Relaxed structures: GeO2

In GeO2, one Ge atom in 9 was replaced by Pd or Pt. All runs used one cell of 27 atoms, in which the atoms and the lattice relaxed.

Pd substituting for Ge in GeO2 (P3121), 1 in 9, spin-polarized, relaxed in HSE06:
27
Lattice="5.1276 0.0136 -5.854 2.5774 -4.2731 5.876 -2.5495 -4.1963 -5.8311" pbc="T T T"
O 3.59 -5.061 -8.865
O 0.71 -3.8 -8.325
Ge 3.918 -6.396 -7.778
O 3.039 -2.51 -7.245
O 3.165 -6.02 -6.252
Ge 3.94 -1.927 -5.864
Ge 1.512 -6.084 -5.733
O 1.155 -4.432 -5.24
O -1.463 -3.349 -4.961
O 3.888 -3.02 -4.511
Ge 4.937 -4.266 -3.916
Pd -0.116 -4.087 -3.865
O 3.924 -5.54 -3.316
O 1.304 -1.347 -3.288
O 5.901 -3.718 -2.577
O 0.951 -3.938 -2.294
Ge 3.976 -6.569 -1.91
Ge 1.461 -2.317 -1.83
O 0.474 -6.671 -1.572
O 3.096 -2.425 -1.255
O 3.032 -5.932 -0.586
O 0.453 -1.695 -0.547
Ge 1.371 -6.232 -0.15
O 0.861 -4.771 0.642
O 5.812 -4.723 0.595
O 3.845 -2.981 1.445
Ge 4.863 -4.295 1.995

Pd substituting for Ge in GeO2 (P3121), 1 in 9, spin-polarized, relaxed in PBEsol:
27
Lattice="5.0363 0.0069 -5.8221 2.5672 -4.2242 5.8704 -2.5099 -4.1077 -5.809" pbc="T T T"
O 3.482 -5.004 -8.872
O 0.659 -3.797 -8.234
Ge 3.875 -6.3 -7.741
O 3.055 -2.5 -7.251
O 3.2 -5.868 -6.171
Ge 3.888 -1.879 -5.823
Ge 1.519 -5.953 -5.691
O 1.165 -4.273 -5.232
O -1.516 -3.263 -4.931
O 3.764 -2.931 -4.42
Ge 4.838 -4.206 -3.886
Pd -0.118 -3.953 -3.841
O 3.833 -5.532 -3.344
O 1.219 -1.388 -3.306
O 5.788 -3.746 -2.486
O 0.936 -3.954 -2.236
Ge 3.951 -6.498 -1.877
Ge 1.468 -2.314 -1.807
O 0.537 -6.616 -1.598
O 3.137 -2.422 -1.29
O 3.061 -5.8 -0.529
O 0.527 -1.648 -0.477
Ge 1.373 -6.108 -0.141
O 0.87 -4.6 0.6
O 5.725 -4.601 0.571
O 3.736 -2.92 1.486
Ge 4.771 -4.251 2.008

Pd substituting for Ge in GeO2 (P3121), 1 in 9, spin-polarized, relaxed in r2SCAN:
27
Lattice="5.0277 0.0101 -5.8071 2.5554 -4.2297 5.8511 -2.5078 -4.1242 -5.7938" pbc="T T T"
O 3.472 -5.05 -8.852
O 0.658 -3.79 -8.23
Ge 3.863 -6.331 -7.724
O 3.041 -2.502 -7.22
O 3.18 -5.905 -6.167
Ge 3.882 -1.884 -5.805
Ge 1.511 -5.974 -5.683
O 1.149 -4.308 -5.232
O -1.516 -3.241 -4.907
O 3.771 -2.946 -4.422
Ge 4.827 -4.214 -3.874
Pd -0.13 -3.975 -3.831
O 3.829 -5.527 -3.32
O 1.223 -1.375 -3.286
O 5.781 -3.748 -2.491
O 0.929 -3.936 -2.229
Ge 3.94 -6.514 -1.879
Ge 1.463 -2.307 -1.803
O 0.527 -6.615 -1.589
O 3.118 -2.419 -1.282
O 3.044 -5.829 -0.539
O 0.514 -1.651 -0.487
Ge 1.366 -6.112 -0.146
O 0.859 -4.624 0.606
O 5.707 -4.627 0.58
O 3.735 -2.927 1.466
Ge 4.754 -4.253 1.998

Pt substituting for Ge in GeO2 (P3121), 1 in 9, spin-polarized, relaxed in HSE06:
27
Lattice="5.1917 0.0223 -5.8953 2.5837 -4.2152 5.9018 -2.5797 -4.1631 -5.8643" pbc="T T T"
O 3.65 -4.874 -8.829
O 0.726 -3.769 -8.381
Ge 3.942 -6.288 -7.82
O 3.031 -2.458 -7.282
O 3.176 -5.943 -6.298
Ge 3.975 -1.893 -5.93
Ge 1.527 -5.994 -5.777
O 1.199 -4.326 -5.29
O -1.455 -3.457 -5.052
O 3.94 -2.976 -4.571
Ge 4.979 -4.214 -3.95
Pt -0.079 -4.092 -3.894
O 3.933 -5.44 -3.312
O 1.352 -1.332 -3.312
O 5.953 -3.613 -2.643
O 1.037 -3.944 -2.338
Ge 3.971 -6.478 -1.913
Ge 1.483 -2.306 -1.854
O 0.425 -6.618 -1.577
O 3.104 -2.374 -1.233
O 2.996 -5.872 -0.599
O 0.417 -1.713 -0.606
Ge 1.347 -6.23 -0.155
O 5.866 -4.634 0.582
O 0.836 -4.794 0.679
O 3.903 -2.907 1.451
Ge 4.919 -4.228 1.993

Pt substituting for Ge in GeO2 (P3121), 1 in 9, spin-polarized, relaxed in PBEsol:
27
Lattice="5.1284 0.0371 -5.8694 2.5473 -4.1678 5.8823 -2.5455 -4.0902 -5.8253" pbc="T T T"
O 3.542 -4.785 -8.793
O 0.679 -3.755 -8.271
Ge 3.898 -6.196 -7.769
O 3.061 -2.438 -7.284
O 3.206 -5.791 -6.205
Ge 3.943 -1.834 -5.888
Ge 1.524 -5.858 -5.735
O 1.191 -4.159 -5.29
O -1.495 -3.396 -5.009
O 3.84 -2.864 -4.47
Ge 4.888 -4.151 -3.922
Pt -0.091 -4.036 -3.866
O 3.844 -5.429 -3.348
O 1.266 -1.337 -3.33
O 5.853 -3.636 -2.553
O 1.061 -3.962 -2.322
Ge 3.935 -6.4 -1.883
Ge 1.488 -2.294 -1.851
O 0.463 -6.568 -1.599
O 3.146 -2.361 -1.287
O 3.009 -5.726 -0.549
O 0.486 -1.695 -0.533
Ge 1.342 -6.125 -0.145
O 5.773 -4.5 0.548
O 0.819 -4.641 0.63
O 3.79 -2.824 1.475
Ge 4.818 -4.165 1.992

Pt substituting for Ge in GeO2 (P3121), 1 in 9, spin-polarized, relaxed in r2SCAN:
27
Lattice="5.1134 0.0366 -5.8569 2.5402 -4.1741 5.8698 -2.5417 -4.1034 -5.8165" pbc="T T T"
O 3.525 -4.837 -8.791
O 0.681 -3.749 -8.277
Ge 3.885 -6.224 -7.759
O 3.045 -2.443 -7.256
O 3.188 -5.828 -6.208
Ge 3.931 -1.841 -5.873
Ge 1.521 -5.883 -5.727
O 1.187 -4.2 -5.277
O -1.496 -3.371 -5.001
O 3.841 -2.883 -4.476
Ge 4.876 -4.16 -3.914
Pt -0.103 -4.036 -3.86
O 3.844 -5.427 -3.327
O 1.272 -1.332 -3.307
O 5.842 -3.636 -2.561
O 1.037 -3.942 -2.3
Ge 3.927 -6.417 -1.887
Ge 1.48 -2.291 -1.84
O 0.459 -6.563 -1.597
O 3.126 -2.356 -1.272
O 2.996 -5.758 -0.561
O 0.473 -1.689 -0.541
Ge 1.335 -6.124 -0.154
O 0.814 -4.662 0.636
O 5.75 -4.532 0.56
O 3.79 -2.838 1.461
Ge 4.801 -4.174 1.989
